Relaxed structures: Si7C

In Si7C, one Si atom in 28 (next to 1 C) was replaced by Li or N. All runs used one cell of 32 atoms, in which the atoms and the lattice relaxed.

Li substituting for Si (next to 1 C) in Si7C (P-43m), 1 in 28, relaxed in r2SCAN (VASP):
{"group": "R3m", "cell": {"a": 14.371, "c": 9.211}, "sites": [["C", "3a", 0, 0, 0.3009], ["C", "9b", 0.1672, 0.3344, 0.5803], ["Li", "3a", 0, 0, 0.081], ["Si", "9b", 0.0008, 0.5004, 0.0286], ["Si", "9b", 0.0774, 0.1549, 0.8964], ["Si", "9b", 0.0924, 0.1848, 0.6504], ["Si", "9b", 0.1498, 0.0749, 0.3346], ["Si", "9b", 0.1716, 0.0858, 0.5831], ["Si", "18c", 0.0854, 0.4168, 0.9116], ["Si", "18c", 0.0966, 0.4133, 0.6548]]}

Li substituting for Si (next to 1 C) in Si7C (P-43m), 1 in 28, relaxed in PBE (VASP):
{"group": "R3m", "cell": {"a": 14.425, "c": 9.264}, "sites": [["C", "3a", 0, 0, 0.302], ["C", "9b", 0.1673, 0.3346, 0.5808], ["Li", "3a", 0, 0, 0.0829], ["Si", "9b", 0.0009, 0.5005, 0.0299], ["Si", "9b", 0.0762, 0.1525, 0.8957], ["Si", "9b", 0.0925, 0.185, 0.6502], ["Si", "9b", 0.15, 0.075, 0.3345], ["Si", "9b", 0.1721, 0.086, 0.583], ["Si", "18c", 0.0852, 0.4168, 0.9111], ["Si", "18c", 0.0969, 0.4137, 0.6543]]}

N substituting for Si (next to 1 C) in Si7C (P-43m), 1 in 28, relaxed in r2SCAN (VASP):
{"group": "R3m", "cell": {"a": 14.339, "c": 9.121}, "sites": [["C", "3a", 0, 0, 0.5558], ["C", "9b", 0.1674, 0.3348, 0.8346], ["N", "3a", 0, 0, 0.1642], ["Si", "9b", 0.0011, 0.5006, 0.2809], ["Si", "9b", 0.0715, 0.1431, 0.157], ["Si", "9b", 0.0933, 0.1866, 0.9074], ["Si", "9b", 0.1482, 0.0741, 0.5853], ["Si", "9b", 0.1694, 0.0847, 0.8385], ["Si", "18c", 0.0849, 0.4143, 0.1681], ["Si", "18c", 0.1002, 0.4165, 0.91]]}

N substituting for Si (next to 1 C) in Si7C (P-43m), 1 in 28, relaxed in PBE (VASP):
{"group": "R3m", "cell": {"a": 14.406, "c": 9.176}, "sites": [["C", "3a", 0, 0, 0.3071], ["C", "9b", 0.1675, 0.3349, 0.5845], ["N", "3a", 0, 0, 0.9139], ["Si", "9b", 0.0011, 0.5005, 0.0315], ["Si", "9b", 0.0716, 0.1433, 0.9063], ["Si", "9b", 0.0935, 0.187, 0.6572], ["Si", "9b", 0.1482, 0.0741, 0.3357], ["Si", "9b", 0.1694, 0.0847, 0.5886], ["Si", "18c", 0.0848, 0.4142, 0.918], ["Si", "18c", 0.1005, 0.4166, 0.6599]]}
